Relaxed structures: WMoS2Te2

In WMoS2Te2, every W atom was replaced by V, Ta or Pt. Each began in the structure of WMoS2Te2, and the atoms and the lattice relaxed within its symmetry.

VMoS2Te2 (P-6m2), spin-polarized, relaxed in PBE+D3(BJ) (GPAW):
{"group": "P-6m2", "cell": {"a": 3.308, "c": 12.417}, "sites": [["Mo", "1b", 0, 0, 0.5], ["S", "2g", 0, 0, 0.1151], ["Te", "2i", "2/3", "1/3", 0.3468], ["V", "1e", "2/3", "1/3", 0]]}

VMoS2Te2 (P-6m2), held on the lattice of WMoS2Te2, spin-polarized, relaxed in PBE+D3(BJ) (GPAW):
{"group": "P-6m2", "cell": {"a": 3.302, "c": 12.955}, "sites": [["Mo", "1b", 0, 0, 0.5], ["S", "2g", 0, 0, 0.1117], ["Te", "2i", "2/3", "1/3", 0.3521], ["V", "1e", "2/3", "1/3", 0]]}
